Relaxed structures: Mg3H4O5

In Mg3H4O5, every Mg atom was replaced by Zn or Cd. Each began in the structure of Mg3H4O5, and the atoms and the lattice relaxed within its symmetry.

Mg3H4O5 (P-3m1), relaxed in LDA (Quantum ESPRESSO):
{"group": "P-3m1", "cell": {"a": 3.047, "c": 11.557}, "sites": [["H", "2d", "1/3", "2/3", 0.2206], ["H", "2d", "1/3", "2/3", 0.8246], ["Mg", "1a", 0, 0, 0], ["Mg", "2d", "1/3", "2/3", 0.6034], ["O", "1b", 0, 0, 0.5], ["O", "2d", "1/3", "2/3", 0.306], ["O", "2d", "1/3", "2/3", 0.9098]]}

Mg3H4O5 (P-3m1), relaxed in r2SCAN+D4 (VASP):
{"group": "P-3m1", "cell": {"a": 3.068, "c": 11.884}, "sites": [["H", "2d", "1/3", "2/3", 0.2298], ["H", "2d", "1/3", "2/3", 0.8311], ["Mg", "1a", 0, 0, 0], ["Mg", "2d", "1/3", "2/3", 0.6013], ["O", "1b", 0, 0, 0.5], ["O", "2d", "1/3", "2/3", 0.3108], ["O", "2d", "1/3", "2/3", 0.912]]}

Mg3H4O5 (P-3m1), relaxed in PBEsol+D3 (SIESTA):
{"group": "P-3m1", "cell": {"a": 3.083, "c": 11.543}, "sites": [["H", "2d", "1/3", "2/3", 0.2176], ["H", "2d", "1/3", "2/3", 0.8242], ["Mg", "1a", 0, 0, 0], ["Mg", "2d", "1/3", "2/3", 0.6051], ["O", "1b", 0, 0, 0.5], ["O", "2d", "1/3", "2/3", 0.303], ["O", "2d", "1/3", "2/3", 0.9092]]}

Zn3H4O5 (P-3m1), relaxed in rev-vdW-DF2 (VASP) (doubtful):
{"group": "P-3m1", "cell": {"a": 3.165, "c": 11.868}, "sites": [["H", "2d", "1/3", "2/3", 0.2268], ["H", "2d", "1/3", "2/3", 0.829], ["O", "1b", 0, 0, 0.5], ["O", "2d", "1/3", "2/3", 0.3092], ["O", "2d", "1/3", "2/3", 0.9113], ["Zn", "1a", 0, 0, 0], ["Zn", "2d", "1/3", "2/3", 0.6023]]}

Cd3H4O5 (P-3m1), relaxed in LDA (Quantum ESPRESSO):
{"group": "P-3m1", "cell": {"a": 3.404, "c": 11.907}, "sites": [["Cd", "1a", 0, 0, 0], ["Cd", "2d", "1/3", "2/3", 0.6085], ["H", "2d", "1/3", "2/3", 0.213], ["H", "2d", "1/3", "2/3", 0.8228], ["O", "1b", 0, 0, 0.5], ["O", "2d", "1/3", "2/3", 0.2963], ["O", "2d", "1/3", "2/3", 0.9059]]}

Cd3H4O5 (P-3m1), relaxed in r2SCAN+D4 (VASP):
{"group": "P-3m1", "cell": {"a": 3.451, "c": 12.23}, "sites": [["Cd", "1a", 0, 0, 0], ["Cd", "2d", "1/3", "2/3", 0.6074], ["H", "2d", "1/3", "2/3", 0.2194], ["H", "2d", "1/3", "2/3", 0.828], ["O", "1b", 0, 0, 0.5], ["O", "2d", "1/3", "2/3", 0.2986], ["O", "2d", "1/3", "2/3", 0.907]]}

Cd3H4O5 (P-3m1), relaxed in PBEsol+D3 (SIESTA):
{"group": "P-3m1", "cell": {"a": 3.417, "c": 11.798}, "sites": [["Cd", "1a", 0, 0, 0], ["Cd", "2d", "1/3", "2/3", 0.6102], ["H", "2d", "1/3", "2/3", 0.2086], ["H", "2d", "1/3", "2/3", 0.8212], ["O", "1b", 0, 0, 0.5], ["O", "2d", "1/3", "2/3", 0.2927], ["O", "2d", "1/3", "2/3", 0.9049]]}
